Relaxed structures: Cu2CdWO4

Hydrostatic pressure was applied to Cu2CdWO4. The atoms and the lattice relaxed at each pressure.

Cu2CdWO4 (I4mm), unstable to distortion according to a learned potential, relaxed in PBEsol (VASP):
{"group": "I4mm", "cell": {"a": 5.541, "c": 8.281}, "sites": [["Cd", "2a", 0, 0, 0.3916], ["Cu", "4b", 0, 0.5, 0.1734], ["O", "8c", 0.2379, 0.2379, 0.76], ["W", "2a", 0, 0, 0.7216]]}

Cu2CdWO4 (I4mm), unstable to distortion according to a learned potential, relaxed in BLYP (SIESTA):
{"group": "I4mm", "cell": {"a": 5.764, "c": 8.358}, "sites": [["Cd", "2a", 0, 0, 0.3901], ["Cu", "4b", 0, 0.5, 0.1731], ["O", "8c", 0.2326, 0.2326, 0.7594], ["W", "2a", 0, 0, 0.7263]]}

Cu2CdWO4 (I4mm), at 4 GPa, relaxed in PBEsol (VASP):
{"group": "I4mm", "cell": {"a": 5.53, "c": 7.582}, "sites": [["Cd", "2a", 0, 0, 0.388], ["Cu", "4b", 0, 0.5, 0.1623], ["O", "8c", 0.2397, 0.2397, 0.7625], ["W", "2a", 0, 0, 0.7376]]}

Cu2CdWO4 (I4mm), at 4 GPa, relaxed in BLYP (SIESTA):
{"group": "I4mm", "cell": {"a": 5.709, "c": 7.727}, "sites": [["Cd", "2a", 0, 0, 0.3869], ["Cu", "4b", 0, 0.5, 0.1599], ["O", "8c", 0.2354, 0.2354, 0.7632], ["W", "2a", 0, 0, 0.7403]]}

Cu2CdWO4 (I4mm), at 8 GPa, relaxed in PBEsol (VASP):
{"group": "I4mm", "cell": {"a": 5.824, "c": 5.691}, "sites": [["Cd", "2a", 0, 0, 0.2754], ["Cu", "4b", 0, 0.5, 0.1785], ["O", "8c", 0.2275, 0.2275, 0.7742], ["W", "2a", 0, 0, 0.7707]]}

Cu2CdWO4 (I4mm), at 8 GPa, relaxed in BLYP (SIESTA):
{"group": "I4mm", "cell": {"a": 5.907, "c": 5.892}, "sites": [["Cd", "2a", 0, 0, 0.3038], ["Cu", "4b", 0, 0.5, 0.1322], ["O", "8c", 0.2269, 0.2269, 0.7857], ["W", "2a", 0, 0, 0.789]]}

Cu2CdWO4 (I4mm), at 16 GPa, relaxed in PBEsol (VASP) (doubtful):
{"group": "I4mm", "cell": {"a": 5.724, "c": 5.522}, "sites": [["Cd", "2a", 0, 0, 0.2877], ["Cu", "4b", 0, 0.5, 0.1441], ["O", "8c", 0.23, 0.23, 0.7852], ["W", "2a", 0, 0, 0.7832]]}
